Relaxed structures: Sc4Ga2O

Films of Sc4Ga2O with (100) faces were cut to different thicknesses. Each has the bulk's composition, and bare surfaces. Indices refer to the conventional cell of the ordered crystal (I4/mmm). The in-plane lattice was held at the bulk's, and all atoms relaxed.

Sc4Ga2O (I4/mmm), relaxed in r2SCAN+D3(BJ)-ATM:
{"group": "I4/mmm", "cell": {"a": 4.19, "c": 14.559}, "sites": [["Ga", "4e", 0, 0, 0.3624], ["O", "2a", 0, 0, 0], ["Sc", "4c", 0, 0.5, 0], ["Sc", "4e", 0, 0, 0.1687]]}

The (100) surface of Sc4Ga2O (I4/mmm), 4.2 Å film, relaxed in r2SCAN:
14
Lattice="14.6285 0 0 0 4.2043 0 0 0 15.0881" pbc="T T F"
Sc 0 0 6.179
Ga 1.999 2.102 6.559
O 7.314 2.102 6.578
Ga 12.629 2.102 6.559
Sc 7.314 0 6.684
Sc 4.894 2.102 6.907
Sc 9.735 2.102 6.907
Sc 2.42 0 8.181
Sc 12.208 0 8.181
Sc 0 2.102 8.404
O 0 0 8.51
Ga 5.315 0 8.529
Ga 9.313 0 8.529
Sc 7.314 2.102 8.909

The (100) surface of Sc4Ga2O (I4/mmm), 4.2 Å film, relaxed in PBEsol:
14
Lattice="14.4459 0 0 0 4.176 0 0 0 15.0881" pbc="T T F"
Sc 0 0 6.087
Ga 2.002 2.088 6.451
Ga 12.444 2.088 6.451
O 7.223 2.088 6.681
Sc 7.223 0 6.82
Sc 4.876 2.088 6.971
Sc 9.57 2.088 6.971
Sc 2.347 0 8.117
Sc 12.099 0 8.117
Sc 0 2.088 8.268
O 0 0 8.407
Ga 5.221 0 8.637
Ga 9.225 0 8.637
Sc 7.223 2.088 9.001

The (100) surface of Sc4Ga2O (I4/mmm), 4.2 Å film, relaxed in r2SCAN+D3(BJ)-ATM:
14
Lattice="14.5605 0 0 0 4.1903 0 0 0 15.0881" pbc="T T F"
Sc 0 0 6.163
Ga 1.994 2.095 6.546
Ga 12.566 2.095 6.546
O 7.28 2.095 6.582
Sc 7.28 0 6.697
Sc 4.875 2.095 6.908
Sc 9.686 2.095 6.908
Sc 2.406 0 8.18
Sc 12.155 0 8.18
Sc 0 2.095 8.391
O 0 0 8.506
Ga 5.286 0 8.542
Ga 9.275 0 8.542
Sc 7.28 2.095 8.925

The (100) surface of Sc4Ga2O (I4/mmm), 6.3 Å film, relaxed in r2SCAN:
21
Lattice="14.6285 0 0 0 4.2043 0 0 0 17.1761" pbc="T T F"
Sc 7.314 0 6.329
Sc 0 0 6.412
O 7.314 2.102 6.447
Ga 2.021 2.102 6.691
Ga 12.608 2.102 6.691
Sc 4.764 2.102 6.874
Sc 9.865 2.102 6.874
O 0 0 8.588
Sc 2.344 0 8.588
Ga 5.396 0 8.588
Ga 9.233 0 8.588
Sc 12.284 0 8.588
Sc 0 2.102 8.588
Sc 7.314 2.102 8.588
Sc 4.764 2.102 10.302
Sc 9.865 2.102 10.302
Ga 2.021 2.102 10.485
Ga 12.608 2.102 10.485
O 7.314 2.102 10.729
Sc 0 0 10.764
Sc 7.314 0 10.847

The (100) surface of Sc4Ga2O (I4/mmm), 6.3 Å film, relaxed in PBEsol:
21
Lattice="14.4459 0 0 0 4.176 0 0 0 17.1761" pbc="T T F"
Sc 7.223 0 6.338
Sc 0 0 6.43
O 7.223 2.088 6.436
Ga 1.988 2.088 6.691
Ga 12.458 2.088 6.691
Sc 4.718 2.088 6.892
Sc 9.728 2.088 6.892
O 0 0 8.588
Sc 2.331 0 8.588
Ga 5.34 0 8.588
Ga 9.106 0 8.588
Sc 12.115 0 8.588
Sc 0 2.088 8.588
Sc 7.223 2.088 8.588
Sc 4.718 2.088 10.284
Sc 9.728 2.088 10.284
Ga 1.988 2.088 10.485
Ga 12.458 2.088 10.485
Sc 0 0 10.746
O 7.223 2.088 10.741
Sc 7.223 0 10.838

The (100) surface of Sc4Ga2O (I4/mmm), 6.3 Å film, relaxed in r2SCAN+D3(BJ)-ATM:
21
Lattice="14.5605 0 0 0 4.1903 0 0 0 17.1761" pbc="T T F"
Sc 7.28 0 6.324
Sc 0 0 6.409
O 7.28 2.095 6.445
Ga 2.009 2.095 6.686
Ga 12.551 2.095 6.686
Sc 4.743 2.095 6.87
Sc 9.817 2.095 6.87
O 0 0 8.588
Sc 2.34 0 8.588
Ga 5.368 0 8.588
Ga 9.192 0 8.588
Sc 12.22 0 8.588
Sc 0 2.095 8.588
Sc 7.28 2.095 8.588
Sc 4.743 2.095 10.306
Sc 9.817 2.095 10.306
Ga 2.009 2.095 10.49
Ga 12.551 2.095 10.49
O 7.28 2.095 10.731
Sc 0 0 10.767
Sc 7.28 0 10.852

The (100) surface of Sc4Ga2O (I4/mmm), 8.4 Å film, relaxed in r2SCAN:
28
Lattice="14.6285 0 0 0 4.2043 0 0 0 19.2642" pbc="T T F"
Sc 0 0 6.376
Sc 7.314 0 6.385
O 7.314 2.102 6.375
Ga 2.024 2.102 6.705
Ga 12.605 2.102 6.705
Sc 4.751 2.102 6.854
Sc 9.878 2.102 6.854
Ga 5.353 0 8.54
Ga 9.276 0 8.54
Sc 0 2.102 8.512
O 0 0 8.597
Sc 2.407 0 8.599
Sc 12.221 0 8.599
Sc 7.314 2.102 8.575
Sc 0 0 10.689
Ga 1.961 2.102 10.724
Sc 4.907 2.102 10.665
O 7.314 2.102 10.667
Sc 9.722 2.102 10.665
Ga 12.667 2.102 10.724
Sc 7.314 0 10.752
Sc 2.564 0 12.41
Sc 12.065 0 12.41
Ga 5.291 0 12.559
Ga 9.338 0 12.559
O 0 0 12.889
Sc 0 2.102 12.879
Sc 7.314 2.102 12.888

The (100) surface of Sc4Ga2O (I4/mmm), 8.4 Å film, relaxed in PBEsol:
28
Lattice="14.4459 0 0 0 4.176 0 0 0 19.2642" pbc="T T F"
Sc 0 0 6.37
O 7.223 2.088 6.423
Sc 7.223 0 6.457
Ga 2.011 2.088 6.685
Ga 12.435 2.088 6.685
Sc 4.737 2.088 6.893
Sc 9.709 2.088 6.893
O 0 0 8.544
Sc 0 2.088 8.484
Sc 2.383 0 8.585
Ga 5.29 0 8.599
Ga 9.156 0 8.599
Sc 12.063 0 8.585
Sc 7.223 2.088 8.633
Sc 0 0 10.631
Ga 1.933 2.088 10.665
Sc 4.84 2.088 10.679
O 7.223 2.088 10.72
Sc 9.606 2.088 10.679
Ga 12.513 2.088 10.665
Sc 7.223 0 10.78
Sc 2.486 0 12.372
Sc 11.96 0 12.372
Ga 5.212 0 12.579
Ga 9.234 0 12.579
O 0 0 12.841
Sc 0 2.088 12.807
Sc 7.223 2.088 12.894

The (100) surface of Sc4Ga2O (I4/mmm), 8.4 Å film, relaxed in r2SCAN+D3(BJ)-ATM:
28
Lattice="14.5605 0 0 0 4.1903 0 0 0 19.2642" pbc="T T F"
Sc 0 0 6.392
Sc 7.28 0 6.377
O 7.28 2.095 6.366
Ga 2.012 2.095 6.717
Ga 12.548 2.095 6.717
Sc 4.729 2.095 6.842
Sc 9.831 2.095 6.842
Ga 5.325 0 8.535
Ga 9.235 0 8.535
Sc 0 2.095 8.531
O 0 0 8.609
Sc 2.401 0 8.62
Sc 12.159 0 8.62
Sc 7.28 2.095 8.566
Sc 4.879 2.095 10.644
Sc 9.682 2.095 10.644
Sc 0 0 10.699
Sc 7.28 0 10.733
Ga 1.955 2.095 10.73
O 7.28 2.095 10.655
Ga 12.606 2.095 10.73
Sc 2.551 0 12.422
Sc 12.009 0 12.422
Ga 5.268 0 12.547
Ga 9.292 0 12.547
O 0 0 12.899
Sc 0 2.095 12.887
Sc 7.28 2.095 12.872

The (100) surface of Sc4Ga2O (I4/mmm), 10.4 Å film, relaxed in r2SCAN:
35
Lattice="14.6285 0 0 0 4.2043 0 0 0 21.3522" pbc="T T F"
Sc 0 0 6.353
Sc 7.314 0 6.38
O 7.314 2.102 6.38
Ga 2.007 2.102 6.656
Ga 12.621 2.102 6.656
Sc 4.733 2.102 6.866
Sc 9.895 2.102 6.866
Sc 0 2.102 8.51
O 0 0 8.557
Sc 2.395 0 8.598
Ga 5.339 0 8.595
Ga 9.29 0 8.595
Sc 12.233 0 8.598
Sc 7.314 2.102 8.561
Sc 0 0 10.676
Sc 7.314 0 10.676
Ga 2.004 2.102 10.676
Sc 4.845 2.102 10.676
O 7.314 2.102 10.676
Sc 9.784 2.102 10.676
Ga 12.624 2.102 10.676
O 0 0 12.796
Sc 2.395 0 12.754
Ga 5.339 0 12.757
Ga 9.29 0 12.757
Sc 12.233 0 12.754
Sc 0 2.102 12.842
Sc 7.314 2.102 12.792
Sc 4.733 2.102 14.487
Sc 9.895 2.102 14.487
Ga 2.007 2.102 14.697
Ga 12.621 2.102 14.697
Sc 0 0 15
Sc 7.314 0 14.972
O 7.314 2.102 14.973

The (100) surface of Sc4Ga2O (I4/mmm), 10.4 Å film, relaxed in PBEsol:
35
Lattice="14.4459 0 0 0 4.176 0 0 0 21.3522" pbc="T T F"
Sc 0 0 6.398
Sc 7.223 0 6.44
O 7.223 2.088 6.392
Ga 1.982 2.088 6.678
Ga 12.464 2.088 6.678
Sc 4.702 2.088 6.891
Sc 9.744 2.088 6.891
Sc 0 2.088 8.533
O 0 0 8.562
Sc 2.372 0 8.612
Ga 5.274 0 8.617
Ga 9.172 0 8.617
Sc 12.074 0 8.612
Sc 7.223 2.088 8.581
Sc 0 0 10.676
Sc 7.223 0 10.676
Ga 1.97 2.088 10.676
Sc 4.79 2.088 10.676
O 7.223 2.088 10.676
Sc 9.656 2.088 10.676
Ga 12.476 2.088 10.676
Sc 2.372 0 12.74
Ga 5.274 0 12.735
Ga 9.172 0 12.735
Sc 12.074 0 12.74
O 0 0 12.79
Sc 0 2.088 12.819
Sc 7.223 2.088 12.771
Sc 4.702 2.088 14.462
Sc 9.744 2.088 14.462
Ga 1.982 2.088 14.674
Ga 12.464 2.088 14.674
Sc 7.223 0 14.913
Sc 0 0 14.954
O 7.223 2.088 14.96

The (100) surface of Sc4Ga2O (I4/mmm), 10.4 Å film, relaxed in r2SCAN+D3(BJ)-ATM:
35
Lattice="14.5605 0 0 0 4.1903 0 0 0 21.3522" pbc="T T F"
Sc 0 0 6.359
Sc 7.28 0 6.382
O 7.28 2.095 6.385
Ga 1.998 2.095 6.661
Ga 12.563 2.095 6.661
Sc 4.715 2.095 6.867
Sc 9.846 2.095 6.867
Sc 0 2.095 8.519
O 0 0 8.559
Sc 2.39 0 8.609
Ga 5.311 0 8.603
Ga 9.25 0 8.603
Sc 12.171 0 8.609
Sc 7.28 2.095 8.565
Sc 0 0 10.676
Sc 7.28 0 10.676
Ga 1.995 2.095 10.676
Sc 4.822 2.095 10.676
O 7.28 2.095 10.676
Sc 9.739 2.095 10.676
Ga 12.565 2.095 10.676
Sc 2.39 0 12.744
Ga 5.311 0 12.749
Ga 9.25 0 12.749
Sc 12.171 0 12.744
O 0 0 12.793
Sc 0 2.095 12.833
Sc 7.28 2.095 12.787
Sc 4.715 2.095 14.485
Sc 9.846 2.095 14.485
Ga 1.998 2.095 14.691
Ga 12.563 2.095 14.691
Sc 0 0 14.994
Sc 7.28 0 14.97
O 7.28 2.095 14.968
